Relaxed structures: Ca2Ir3PtSi4

In Ca2Ir3PtSi4, one Ir atom in 9 (4-fold site) was replaced by Mn or Fe. All runs used one cell of 30 atoms, in which the atoms and the lattice relaxed.

Mn substituting for Ir (4-fold site) in Ca2Ir3PtSi4 (C222), 1 in 9, spin-polarized, relaxed in r2SCAN:
{"group": "C222", "cell": {"a": 5.768, "b": 17.359, "c": 10.139}, "sites": [["Ca", "4k", 0.25, 0.25, 0.2511], ["Ca", "8l", 0.2474, 0.0835, 0.7443], ["Ir", "4g", 0, 0.3345, 0], ["Ir", "4k", 0.25, 0.25, 0.63], ["Ir", "8l", 0.2482, 0.4155, 0.375], ["Mn", "2a", 0, 0, 0], ["Pt", "2b", 0, 0.5, 0], ["Pt", "4g", 0, 0.1643, 0], ["Si", "2c", 0, 0.5, 0.5], ["Si", "2d", 0, 0, 0.5], ["Si", "4h", 0, 0.1686, 0.5], ["Si", "4h", 0, 0.3313, 0.5], ["Si", "4k", 0.25, 0.25, 0.8699], ["Si", "8l", 0.2399, 0.4151, 0.1389]]}

Mn substituting for Ir (4-fold site) in Ca2Ir3PtSi4 (C222), 1 in 9, spin-polarized, relaxed in PBEsol:
{"group": "C222", "cell": {"a": 5.729, "b": 17.229, "c": 10.055}, "sites": [["Ca", "4k", 0.25, 0.25, 0.2494], ["Ca", "8l", 0.2489, 0.4167, 0.7476], ["Ir", "4g", 0, 0.335, 0], ["Ir", "4k", 0.25, 0.25, 0.6302], ["Ir", "8l", 0.2492, 0.4163, 0.3724], ["Mn", "2a", 0, 0, 0], ["Pt", "2b", 0, 0.5, 0], ["Pt", "4g", 0, 0.1657, 0], ["Si", "2c", 0, 0.5, 0.5], ["Si", "2d", 0, 0, 0.5], ["Si", "4h", 0, 0.1673, 0.5], ["Si", "4h", 0, 0.3322, 0.5], ["Si", "4k", 0.25, 0.25, 0.8699], ["Si", "8l", 0.2422, 0.0799, 0.1313]]}

Mn substituting for Ir (4-fold site) in Ca2Ir3PtSi4 (C222), 1 in 9, spin-polarized, relaxed in HSE06 (doubtful):
{"group": "C222", "cell": {"a": 5.752, "b": 17.365, "c": 10.158}, "sites": [["Ca", "4k", 0.25, 0.25, 0.2516], ["Ca", "8l", 0.2464, 0.0837, 0.7426], ["Ir", "4g", 0, 0.3347, 0], ["Ir", "4k", 0.25, 0.25, 0.6297], ["Ir", "8l", 0.2482, 0.415, 0.3759], ["Mn", "2a", 0, 0, 0], ["Pt", "2b", 0, 0.5, 0], ["Pt", "4g", 0, 0.1648, 0], ["Si", "2c", 0, 0.5, 0.5], ["Si", "2d", 0, 0, 0.5], ["Si", "4h", 0, 0.1693, 0.5], ["Si", "4h", 0, 0.331, 0.5], ["Si", "4k", 0.25, 0.25, 0.8702], ["Si", "8l", 0.2338, 0.4131, 0.1413]]}

Fe substituting for Ir (4-fold site) in Ca2Ir3PtSi4 (C222), 1 in 9, relaxed in r2SCAN:
{"group": "C222", "cell": {"a": 5.742, "b": 17.264, "c": 10.105}, "sites": [["Ca", "4k", 0.25, 0.25, 0.2504], ["Ca", "8l", 0.2483, 0.4167, 0.748], ["Fe", "2a", 0, 0, 0], ["Ir", "4g", 0, 0.3347, 0], ["Ir", "4k", 0.25, 0.25, 0.6292], ["Ir", "8l", 0.2499, 0.0834, 0.3722], ["Pt", "2b", 0, 0.5, 0], ["Pt", "4g", 0, 0.1655, 0], ["Si", "2c", 0, 0.5, 0.5], ["Si", "2d", 0, 0, 0.5], ["Si", "4h", 0, 0.167, 0.5], ["Si", "4h", 0, 0.3329, 0.5], ["Si", "4k", 0.25, 0.25, 0.8692], ["Si", "8l", 0.2412, 0.0797, 0.1305]]}

Fe substituting for Ir (4-fold site) in Ca2Ir3PtSi4 (C222), 1 in 9, relaxed in PBEsol:
{"group": "C222", "cell": {"a": 5.711, "b": 17.167, "c": 10.091}, "sites": [["Ca", "4k", 0.25, 0.25, 0.2502], ["Ca", "8l", 0.248, 0.4167, 0.7482], ["Fe", "2a", 0, 0, 0], ["Ir", "4g", 0, 0.3347, 0], ["Ir", "4k", 0.25, 0.25, 0.6296], ["Ir", "8l", 0.2498, 0.0834, 0.3715], ["Pt", "2b", 0, 0.5, 0], ["Pt", "4g", 0, 0.1655, 0], ["Si", "2c", 0, 0.5, 0.5], ["Si", "2d", 0, 0, 0.5], ["Si", "4h", 0, 0.167, 0.5], ["Si", "4h", 0, 0.333, 0.5], ["Si", "4k", 0.25, 0.25, 0.8685], ["Si", "8l", 0.2408, 0.0797, 0.131]]}

Fe substituting for Ir (4-fold site) in Ca2Ir3PtSi4 (C222), 1 in 9, relaxed in HSE06:
{"group": "C222", "cell": {"a": 5.717, "b": 17.199, "c": 10.127}, "sites": [["Ca", "4k", 0.25, 0.25, 0.2502], ["Ca", "8l", 0.2485, 0.4169, 0.749], ["Fe", "2a", 0, 0, 0], ["Ir", "4g", 0, 0.3348, 0], ["Ir", "4k", 0.25, 0.25, 0.6289], ["Ir", "8l", 0.2499, 0.4168, 0.3723], ["Pt", "2b", 0, 0.5, 0], ["Pt", "4g", 0, 0.166, 0], ["Si", "2c", 0, 0.5, 0.5], ["Si", "2d", 0, 0, 0.5], ["Si", "4h", 0, 0.1668, 0.5], ["Si", "4h", 0, 0.333, 0.5], ["Si", "4k", 0.25, 0.25, 0.8694], ["Si", "8l", 0.2398, 0.0793, 0.1294]]}
